Computed properties of Cd3HgSeTe3 (R3m)

The starting structure is that of Cd4SeTe3 (R3m), with 1/4 of the Cd replaced by Hg in one ordered arrangement.

Method
We optimised the atoms and lattice with plane-wave PBEsol in Quantum ESPRESSO, keeping the symmetry. For comparison we relaxed it with the machine-learned potential PET-MAD-S 1.6.

Computing times, on virtual CPUs of a shared server
Method | k-points | One run
PBEsol (Quantum ESPRESSO) | 6×6×6 | 1.9 min on 8 CPUs
PET-MAD-S 1.6 | n/a | under 1 s on 1 CPU
One run is the wall time to compute the 8-atom cell from scratch, at fixed geometry with those k-points, plus any analysis of its bands, orbitals and charges, which differs between methods.

Structure
data_Cd3HgSeTe3
_symmetry_space_group_name_H-M 'R3m'
_symmetry_Int_Tables_number 160
_cell_length_a 4.535
_cell_length_b 4.535
_cell_length_c 44.364
_cell_angle_alpha 90
_cell_angle_beta 90
_cell_angle_gamma 120
loop_
_atom_site_label
_atom_site_fract_x
_atom_site_fract_y
_atom_site_fract_z
Se1 0 0 0.9364
Cd1 0 0 0.2538
Cd2 0 0 0.5011
Cd3 0 0 0.7489
Te1 0 0 0.19
Te2 0 0 0.4378
Te3 0 0 0.6856
Hg1 0 0 0.9964

Hg has 1 Se at 2.66 and 3 Te at 2.80 Å.

Properties
Method | Formation energy (eV/atom) | Volume per atom (Å³) | Bulk modulus (GPa)
PBEsol | −0.330 | 32.93 | n/a
PET-MAD-S 1.6 | −0.513 | 33.71 | 40

It has no band gap in PBEsol.

Stability
At 0 K, PET-MAD-S 1.6 finds no imaginary vibration in a supercell of 32 atoms.